Relaxed structures: Ga2Al4PAs5

In Ga2Al4PAs5, every Ga atom was replaced by B or In. Each began in the structure of Ga2Al4PAs5, and the atoms and the lattice relaxed within its symmetry.

Ga2Al4PAs5 (Cm), relaxed in PW91 (SIESTA):
{"group": "Cm", "cell": {"a": 14.994, "b": 4.038, "c": 9.633, "beta": 105.8}, "sites": [["Al", "2a", 0.0542, 0.5, 0.104], ["Al", "2a", 0.1079, 0.5, 0.7258], ["Al", "2a", 0.2211, 0, 0.4464], ["Al", "2a", 0.4442, 0.5, 0.3879], ["As", "2a", 0.0961, 0, 0.5723], ["As", "2a", 0.1513, 0, 0.1798], ["As", "2a", 0.2639, 0.5, 0.9015], ["As", "2a", 0.3197, 0.5, 0.5139], ["As", "2a", 0.4324, 0, 0.2355], ["Ga", "2a", 0.278, 0, 0.0565], ["Ga", "2a", 0.3927, 0.5, 0.7806], ["P", "2a", 0.4866, 0, 0.8476]]}

In2Al4PAs5 (Cm), relaxed in PBEsol (VASP):
{"group": "Cm", "cell": {"a": 15.15, "b": 4.08, "c": 9.71, "beta": 105.71}, "sites": [["Al", "2a", 0.0541, 0.5, 0.1083], ["Al", "2a", 0.1087, 0.5, 0.7229], ["Al", "2a", 0.2187, 0, 0.4467], ["Al", "2a", 0.4463, 0.5, 0.3881], ["As", "2a", 0.0955, 0, 0.5733], ["As", "2a", 0.1441, 0, 0.188], ["As", "2a", 0.2598, 0.5, 0.8926], ["As", "2a", 0.3159, 0.5, 0.4983], ["As", "2a", 0.4373, 0, 0.2428], ["In", "2a", 0.2752, 0, 0.0611], ["In", "2a", 0.3955, 0.5, 0.7752], ["P", "2a", 0.4968, 0, 0.8545]]}

In2Al4PAs5 (Cm), relaxed in PW91 (SIESTA):
{"group": "Cm", "cell": {"a": 15.367, "b": 4.136, "c": 9.848, "beta": 105.66}, "sites": [["Al", "2a", 0.0543, 0.5, 0.1091], ["Al", "2a", 0.1085, 0.5, 0.7225], ["Al", "2a", 0.2186, 0, 0.4462], ["Al", "2a", 0.4463, 0.5, 0.3882], ["As", "2a", 0.0953, 0, 0.5729], ["As", "2a", 0.1439, 0, 0.1883], ["As", "2a", 0.259, 0.5, 0.8918], ["As", "2a", 0.3157, 0.5, 0.4977], ["As", "2a", 0.4377, 0, 0.2434], ["In", "2a", 0.2754, 0, 0.0609], ["In", "2a", 0.3955, 0.5, 0.7754], ["P", "2a", 0.4977, 0, 0.8556]]}

In2Al4PAs5 (Cm), held on the lattice of Ga2Al4PAs5, relaxed in PBEsol (VASP):
{"group": "Cm", "cell": {"a": 14.776, "b": 3.982, "c": 9.494, "beta": 105.78}, "sites": [["Al", "2a", 0.054, 0.5, 0.1075], ["Al", "2a", 0.1089, 0.5, 0.7227], ["Al", "2a", 0.2186, 0, 0.4483], ["Al", "2a", 0.4464, 0.5, 0.3879], ["As", "2a", 0.0954, 0, 0.5738], ["As", "2a", 0.1436, 0, 0.1895], ["As", "2a", 0.2603, 0.5, 0.8925], ["As", "2a", 0.3156, 0.5, 0.4967], ["As", "2a", 0.4378, 0, 0.243], ["In", "2a", 0.2748, 0, 0.0624], ["In", "2a", 0.3955, 0.5, 0.7737], ["P", "2a", 0.4971, 0, 0.8542]]}
